Crystal record: Zn3PbSn2As5P (I212121)

This crystal was derived from Zn3PbSn2P6 (P-4m2; itself made from ZnSnP2 by substitution) by replacing 83.3% of the P by As in an ordered pattern.

Method
The geometry is from PBE (VASP, 450 eV cutoff) under symmetry constraints. Values from the machine-learned potential PET-MAD-S 1.6 follow a separate relaxation.

Computing times, on virtual CPUs of a shared server
Method | k-points | One run
PBE (VASP) | 5×5×5 | 2.5 min on 16 CPUs
PET-MAD-S 1.6 | n/a | under 1 s on 1 CPU
One run is the wall time to compute the 24-atom cell from scratch, at fixed geometry with those k-points, plus any analysis of its bands, orbitals and charges, which differs between methods.

The density of states is a broadened average over interpolated bands, and can be 20% or more from the value at the Fermi level itself. The formation energy's elemental references include orthorhombic P.

Structure
data_Zn3PbSn2As5P
_symmetry_space_group_name_H-M 'I212121'
_symmetry_Int_Tables_number 24
_cell_length_a 5.967
_cell_length_b 5.968
_cell_length_c 35.333
_cell_angle_alpha 90
_cell_angle_beta 90
_cell_angle_gamma 90
loop_
_atom_site_label
_atom_site_fract_x
_atom_site_fract_y
_atom_site_fract_z
As1 0 0.25 0.7128
As2 0 0.25 0.2123
As3 0 0.25 0.3793
P1 0 0.25 0.8767
As4 0 0.25 0.5497
As5 0 0.25 0.0485
Zn1 0.752 0 0.25
Zn2 0.2595 0.4876 0.0862
Sn1 0.253 0.0018 0.1665
Pb1 0.25 0.995 0

Properties
Property | PBE | PET-MAD-S 1.6
Formation energy (eV/atom) | −0.132 | −0.212
Volume per atom (Å³) | 26.22 | 25.29
Bulk modulus (GPa) | n/a | 58
Density of states within 0.4 eV of E_F (states/eV per atom) | 0.08 | n/a

It has no band gap in PBE.

Stability
At 0 K, PET-MAD-S 1.6 finds no imaginary vibration at the zone centre.